Relaxed structures: CoSi

In CoSi, one Co atom in 16 was replaced by In or Sb. All runs used one cell of 32 atoms, in which the atoms and the lattice relaxed.

CoSi (P213), relaxed in SOGGA11 (VASP):
{"group": "P2_13", "cell": {"a": 4.486}, "sites": [["Co", "4a", 0.141, 0.859, 0.359], ["Si", "4a", 0.1584, 0.6584, 0.8416]]}

In substituting for Co in CoSi (P213), 1 in 16, relaxed in r2SCAN (our DFT code):
{"group": "R3", "cell": {"a": 12.542, "c": 7.743}, "sites": [["Co", "9b", 0.0478, 0.6979, 0.1982], ["Co", "9b", 0.0511, 0.1992, 0.1996], ["Co", "9b", 0.1369, 0.0155, 0.8666], ["Co", "9b", 0.1588, 0.4554, 0.2], ["Co", "9b", 0.1626, 0.334, 0.7272], ["In", "3a", 0, 0, 0.4028], ["Si", "3a", 0, 0, 0.0722], ["Si", "9b", 0.0048, 0.5019, 0.0915], ["Si", "9b", 0.018, 0.3824, 0.6336], ["Si", "9b", 0.0195, 0.872, 0.66], ["Si", "9b", 0.0281, 0.8131, 0.973], ["Si", "9b", 0.178, 0.7292, 0.9588]]}

In substituting for Co in CoSi (P213), 1 in 16, relaxed in PBEsol (our DFT code):
{"group": "R3", "cell": {"a": 12.546, "c": 7.742}, "sites": [["Co", "9b", 0.0481, 0.6981, 0.1985], ["Co", "9b", 0.0507, 0.199, 0.1995], ["Co", "9b", 0.137, 0.0154, 0.8666], ["Co", "9b", 0.1587, 0.4554, 0.2002], ["Co", "9b", 0.1628, 0.334, 0.7272], ["In", "3a", 0, 0, 0.4019], ["Si", "3a", 0, 0, 0.0718], ["Si", "9b", 0.0051, 0.5021, 0.0912], ["Si", "9b", 0.0182, 0.3824, 0.634], ["Si", "9b", 0.0199, 0.873, 0.6593], ["Si", "9b", 0.0279, 0.8128, 0.973], ["Si", "9b", 0.1781, 0.7289, 0.9593]]}

In substituting for Co in CoSi (P213), 1 in 16, relaxed in SOGGA11 (VASP):
{"group": "R3", "cell": {"a": 12.879, "c": 7.927}, "sites": [["Co", "9b", 0.0001, 0.4961, 0.387], ["Co", "9b", 0.0459, 0.701, 0.2027], ["Co", "9b", 0.0481, 0.2028, 0.2002], ["Co", "9b", 0.1351, 0.0122, 0.8683], ["Co", "9b", 0.1635, 0.458, 0.2017], ["In", "3a", 0, 0, 0.3968], ["Si", "3a", 0, 0, 0.0684], ["Si", "9b", 0.0058, 0.5035, 0.0879], ["Si", "9b", 0.0201, 0.873, 0.6609], ["Si", "9b", 0.021, 0.3826, 0.6309], ["Si", "9b", 0.0255, 0.8125, 0.9765], ["Si", "9b", 0.179, 0.7364, 0.9623]]}

In substituting for Co in CoSi (P213), 1 in 16, relaxed in r2SCAN+rVV10 (our DFT code):
{"group": "R3", "cell": {"a": 12.518, "c": 7.728}, "sites": [["Co", "9b", 0.0479, 0.6978, 0.6982], ["Co", "9b", 0.0511, 0.1991, 0.6996], ["Co", "9b", 0.137, 0.0156, 0.3665], ["Co", "9b", 0.1587, 0.4553, 0.7], ["Co", "9b", 0.1626, 0.334, 0.2274], ["In", "3a", 0, 0, 0.9028], ["Si", "3a", 0, 0, 0.5724], ["Si", "9b", 0.0048, 0.5019, 0.5916], ["Si", "9b", 0.0179, 0.3824, 0.1337], ["Si", "9b", 0.0196, 0.8721, 0.1598], ["Si", "9b", 0.0282, 0.8131, 0.4729], ["Si", "9b", 0.178, 0.7289, 0.4587]]}

Sb substituting for Co in CoSi (P213), 1 in 16, relaxed in r2SCAN (our DFT code):
{"group": "R3", "cell": {"a": 12.578, "c": 7.743}, "sites": [["Co", "9b", 0.0494, 0.6967, 0.6967], ["Co", "9b", 0.0508, 0.1948, 0.7027], ["Co", "9b", 0.1371, 0.0149, 0.3648], ["Co", "9b", 0.1588, 0.4559, 0.6979], ["Co", "9b", 0.1619, 0.3349, 0.2284], ["Sb", "3a", 0, 0, 0.9018], ["Si", "3a", 0, 0, 0.5674], ["Si", "9b", 0.0041, 0.5008, 0.5915], ["Si", "9b", 0.0166, 0.3811, 0.1337], ["Si", "9b", 0.019, 0.8695, 0.1626], ["Si", "9b", 0.0274, 0.8131, 0.4741], ["Si", "9b", 0.1749, 0.7289, 0.4577]]}

Sb substituting for Co in CoSi (P213), 1 in 16, relaxed in PBEsol (our DFT code):
{"group": "R3", "cell": {"a": 12.589, "c": 7.741}, "sites": [["Co", "9b", 0.0496, 0.6967, 0.1968], ["Co", "9b", 0.0503, 0.1947, 0.2024], ["Co", "9b", 0.1374, 0.0149, 0.8647], ["Co", "9b", 0.1583, 0.455, 0.1985], ["Co", "9b", 0.162, 0.3349, 0.7284], ["Sb", "3a", 0, 0, 0.4013], ["Si", "3a", 0, 0, 0.0668], ["Si", "9b", 0.0048, 0.5012, 0.0912], ["Si", "9b", 0.017, 0.3815, 0.6344], ["Si", "9b", 0.0195, 0.8704, 0.6619], ["Si", "9b", 0.0272, 0.8128, 0.9743], ["Si", "9b", 0.1749, 0.7285, 0.958]]}

Sb substituting for Co in CoSi (P213), 1 in 16, relaxed in SOGGA11 (VASP):
{"group": "R3", "cell": {"a": 12.902, "c": 7.919}, "sites": [["Co", "9b", 0.0489, 0.6959, 0.1985], ["Co", "9b", 0.051, 0.1939, 0.2038], ["Co", "9b", 0.1359, 0.012, 0.8654], ["Co", "9b", 0.1595, 0.4544, 0.1977], ["Co", "9b", 0.161, 0.3352, 0.7245], ["Sb", "3a", 0, 0, 0.4002], ["Si", "3a", 0, 0, 0.0648], ["Si", "9b", 0.0051, 0.5015, 0.0882], ["Si", "9b", 0.0173, 0.3812, 0.6319], ["Si", "9b", 0.0191, 0.8693, 0.6648], ["Si", "9b", 0.0241, 0.812, 0.9782], ["Si", "9b", 0.1742, 0.7319, 0.9587]]}

Sb substituting for Co in CoSi (P213), 1 in 16, relaxed in r2SCAN+rVV10 (our DFT code):
{"group": "R3", "cell": {"a": 12.555, "c": 7.728}, "sites": [["Co", "9b", 0.0494, 0.6967, 0.1967], ["Co", "9b", 0.0509, 0.1948, 0.2027], ["Co", "9b", 0.1372, 0.015, 0.8648], ["Co", "9b", 0.1587, 0.4559, 0.1978], ["Co", "9b", 0.1619, 0.3348, 0.7286], ["Sb", "3a", 0, 0, 0.4018], ["Si", "3a", 0, 0, 0.0675], ["Si", "9b", 0.0041, 0.5008, 0.0916], ["Si", "9b", 0.0166, 0.3811, 0.6339], ["Si", "9b", 0.019, 0.8697, 0.6624], ["Si", "9b", 0.0274, 0.8131, 0.974], ["Si", "9b", 0.175, 0.7287, 0.9577]]}
